Relaxed structures: Hf3Ge2

In Hf3Ge2, one Ge atom in 12 was replaced by Ru, W or Ir. All runs used one cell of 30 atoms, in which the atoms and the lattice relaxed.

Ru substituting for Ge in Hf3Ge2 (P4/mbm), 1 in 12, relaxed in r2SCAN:
{"group": "Amm2", "cell": {"a": 11.171, "b": 10.035, "c": 10.072}, "sites": [["Ge", "2a", 0, 0, 0.1318], ["Ge", "4c", 0.3347, 0, 0.1306], ["Ge", "4c", 0.3353, 0, 0.869], ["Ge", "4d", 0, 0.1302, 0.4965], ["Ge", "8f", 0.3334, 0.1307, 0.4999], ["Hf", "2b", 0.5, 0, 0.3311], ["Hf", "2b", 0.5, 0, 0.6689], ["Hf", "4c", 0.1657, 0, 0.6736], ["Hf", "4c", 0.1686, 0, 0.3285], ["Hf", "4d", 0, 0.2411, 0.7505], ["Hf", "4e", 0.5, 0.1704, 0.0001], ["Hf", "8f", 0.1673, 0.1689, 0.0005], ["Hf", "8f", 0.3363, 0.2497, 0.2489], ["Ru", "2a", 0, 0, 0.8734]]}

Ru substituting for Ge in Hf3Ge2 (P4/mbm), 1 in 12, relaxed in PBEsol:
{"group": "Amm2", "cell": {"a": 11.056, "b": 9.974, "c": 10.018}, "sites": [["Ge", "2a", 0, 0, 0.1317], ["Ge", "4c", 0.3347, 0, 0.1305], ["Ge", "4c", 0.3357, 0, 0.8695], ["Ge", "4d", 0, 0.13, 0.4965], ["Ge", "8f", 0.3333, 0.1303, 0.4999], ["Hf", "2b", 0.5, 0, 0.3304], ["Hf", "2b", 0.5, 0, 0.6691], ["Hf", "4c", 0.1662, 0, 0.6738], ["Hf", "4c", 0.1685, 0, 0.3281], ["Hf", "4d", 0, 0.2412, 0.7501], ["Hf", "4e", 0.5, 0.171, 0.0002], ["Hf", "8f", 0.1674, 0.1687, 0.0005], ["Hf", "8f", 0.3357, 0.2498, 0.2491], ["Ru", "2a", 0, 0, 0.8739]]}

Ru substituting for Ge in Hf3Ge2 (P4/mbm), 1 in 12, relaxed in HSE06:
{"group": "Amm2", "cell": {"a": 11.202, "b": 10.047, "c": 10.085}, "sites": [["Ge", "2a", 0, 0, 0.1311], ["Ge", "4c", 0.3347, 0, 0.1305], ["Ge", "4c", 0.3353, 0, 0.8693], ["Ge", "4d", 0, 0.1301, 0.4962], ["Ge", "8f", 0.3336, 0.1305, 0.5], ["Hf", "2b", 0.5, 0, 0.3316], ["Hf", "2b", 0.5, 0, 0.6689], ["Hf", "4c", 0.1657, 0, 0.6738], ["Hf", "4c", 0.1689, 0, 0.3283], ["Hf", "4d", 0, 0.2399, 0.7508], ["Hf", "4e", 0.5, 0.1703, 0.0003], ["Hf", "8f", 0.1675, 0.1691, 0.0006], ["Hf", "8f", 0.3379, 0.2496, 0.2488], ["Ru", "2a", 0, 0, 0.8726]]}

W substituting for Ge in Hf3Ge2 (P4/mbm), 1 in 12, relaxed in r2SCAN:
{"group": "Amm2", "cell": {"a": 11.112, "b": 10.083, "c": 10.144}, "sites": [["Ge", "2a", 0, 0, 0.1357], ["Ge", "4c", 0.3337, 0, 0.8675], ["Ge", "4c", 0.335, 0, 0.1313], ["Ge", "4d", 0, 0.1292, 0.4948], ["Ge", "8f", 0.3343, 0.131, 0.5], ["Hf", "2b", 0.5, 0, 0.3312], ["Hf", "2b", 0.5, 0, 0.6687], ["Hf", "4c", 0.1636, 0, 0.6704], ["Hf", "4c", 0.1694, 0, 0.3306], ["Hf", "4d", 0, 0.2456, 0.7479], ["Hf", "4e", 0.5, 0.1694, 0.9995], ["Hf", "8f", 0.1683, 0.1692, 0.0013], ["Hf", "8f", 0.3381, 0.2493, 0.2495], ["W", "2a", 0, 0, 0.8769]]}

W substituting for Ge in Hf3Ge2 (P4/mbm), 1 in 12, relaxed in PBEsol:
{"group": "Amm2", "cell": {"a": 10.995, "b": 10.024, "c": 10.088}, "sites": [["Ge", "2a", 0, 0, 0.1354], ["Ge", "4c", 0.3339, 0, 0.8681], ["Ge", "4c", 0.335, 0, 0.1312], ["Ge", "4d", 0, 0.1292, 0.4948], ["Ge", "8f", 0.3343, 0.1307, 0.5], ["Hf", "2b", 0.5, 0, 0.3306], ["Hf", "2b", 0.5, 0, 0.6692], ["Hf", "4c", 0.1644, 0, 0.6703], ["Hf", "4c", 0.1692, 0, 0.3304], ["Hf", "4d", 0, 0.2454, 0.7475], ["Hf", "4e", 0.5, 0.1699, 0.9997], ["Hf", "8f", 0.1682, 0.1693, 0.0015], ["Hf", "8f", 0.3374, 0.2494, 0.2495], ["W", "2a", 0, 0, 0.8764]]}

W substituting for Ge in Hf3Ge2 (P4/mbm), 1 in 12, relaxed in HSE06:
{"group": "Amm2", "cell": {"a": 11.139, "b": 10.098, "c": 10.159}, "sites": [["Ge", "2a", 0, 0, 0.1356], ["Ge", "4c", 0.3336, 0, 0.8675], ["Ge", "4c", 0.335, 0, 0.1312], ["Ge", "4d", 0, 0.1286, 0.4946], ["Ge", "8f", 0.3343, 0.1308, 0.5], ["Hf", "2b", 0.5, 0, 0.3315], ["Hf", "2b", 0.5, 0, 0.6685], ["Hf", "4c", 0.163, 0, 0.6709], ["Hf", "4c", 0.1696, 0, 0.3305], ["Hf", "4d", 0, 0.2457, 0.748], ["Hf", "4e", 0.5, 0.1694, 0.9996], ["Hf", "8f", 0.1685, 0.1693, 0.001], ["Hf", "8f", 0.3393, 0.2493, 0.2495], ["W", "2a", 0, 0, 0.8779]]}

Ir substituting for Ge in Hf3Ge2 (P4/mbm), 1 in 12, relaxed in r2SCAN:
{"group": "Amm2", "cell": {"a": 11.175, "b": 10.05, "c": 10.061}, "sites": [["Ge", "2a", 0, 0, 0.1301], ["Ge", "4c", 0.3343, 0, 0.1303], ["Ge", "4c", 0.3352, 0, 0.8695], ["Ge", "4d", 0, 0.1303, 0.4976], ["Ge", "8f", 0.3338, 0.1303, 0.4999], ["Hf", "2b", 0.5, 0, 0.3303], ["Hf", "2b", 0.5, 0, 0.6694], ["Hf", "4c", 0.1662, 0, 0.6733], ["Hf", "4c", 0.1683, 0, 0.3276], ["Hf", "4d", 0, 0.2428, 0.7512], ["Hf", "4e", 0.5, 0.1703, 0.0003], ["Hf", "8f", 0.1678, 0.1701, 0.0008], ["Hf", "8f", 0.3363, 0.2496, 0.2491], ["Ir", "2a", 0, 0, 0.8711]]}

Ir substituting for Ge in Hf3Ge2 (P4/mbm), 1 in 12, relaxed in PBEsol:
{"group": "Amm2", "cell": {"a": 11.057, "b": 9.99, "c": 10.01}, "sites": [["Ge", "2a", 0, 0, 0.13], ["Ge", "4c", 0.3343, 0, 0.1301], ["Ge", "4c", 0.3354, 0, 0.87], ["Ge", "4d", 0, 0.13, 0.4974], ["Ge", "8f", 0.3337, 0.1299, 0.4998], ["Hf", "2b", 0.5, 0, 0.3296], ["Hf", "2b", 0.5, 0, 0.6697], ["Hf", "4c", 0.1666, 0, 0.6734], ["Hf", "4c", 0.1682, 0, 0.3273], ["Hf", "4d", 0, 0.2429, 0.7508], ["Hf", "4e", 0.5, 0.1709, 0.0004], ["Hf", "8f", 0.168, 0.1702, 0.001], ["Hf", "8f", 0.3357, 0.2497, 0.2493], ["Ir", "2a", 0, 0, 0.8716]]}

Ir substituting for Ge in Hf3Ge2 (P4/mbm), 1 in 12, relaxed in HSE06:
{"group": "Amm2", "cell": {"a": 11.208, "b": 10.062, "c": 10.073}, "sites": [["Ge", "2a", 0, 0, 0.1296], ["Ge", "4c", 0.3344, 0, 0.1302], ["Ge", "4c", 0.335, 0, 0.8698], ["Ge", "4d", 0, 0.1302, 0.4974], ["Ge", "8f", 0.3339, 0.1302, 0.4999], ["Hf", "2b", 0.5, 0, 0.3309], ["Hf", "2b", 0.5, 0, 0.6694], ["Hf", "4c", 0.1662, 0, 0.6734], ["Hf", "4c", 0.1686, 0, 0.3274], ["Hf", "4d", 0, 0.2416, 0.7515], ["Hf", "4e", 0.5, 0.1699, 0.0003], ["Hf", "8f", 0.1679, 0.1701, 0.0009], ["Hf", "8f", 0.3378, 0.2496, 0.249], ["Ir", "2a", 0, 0, 0.8711]]}
